Relaxed structures: MoSeTe

In a sheet of MoSeTe, every Mo atom was replaced by Hf or W. Each began in the structure of MoSeTe, and the atoms and the in-plane lattice relaxed within its symmetry.

A sheet of HfSeTe, relaxed in PBE (GPAW):
6
Lattice="3.876 0 0 0 6.7077 0 0 0 16.8319" pbc="T T F"
Te 0.969 3.897 6.605
Se 2.907 0.581 6.886
Hf 0.969 1.62 8.406
Hf 2.907 5.088 8.426
Se 0.969 6.127 9.945
Te 2.907 2.811 10.226

A sheet of WSeTe, relaxed in PBE (GPAW):
6
Lattice="3.3569 0 0 0 6.2707 0 0 0 16.7524" pbc="T T F"
Se 2.518 0.498 6.49
Te 0.839 3.561 6.837
W 0.839 1.11 8.276
W 2.518 5.161 8.476
Te 2.518 2.709 9.915
Se 0.839 5.773 10.262

A sheet of HfSeTe, held on the lattice of MoSeTe, relaxed in PBE (GPAW):
6
Lattice="3.3146 0 0 0 6.3121 0 0 0 16.7719" pbc="T T F"
Te 0.829 3.617 6.356
Se 2.486 0.473 6.669
Hf 0.829 1.526 8.372
Hf 2.486 4.786 8.399
Se 0.829 5.839 10.103
Te 2.486 2.695 10.416
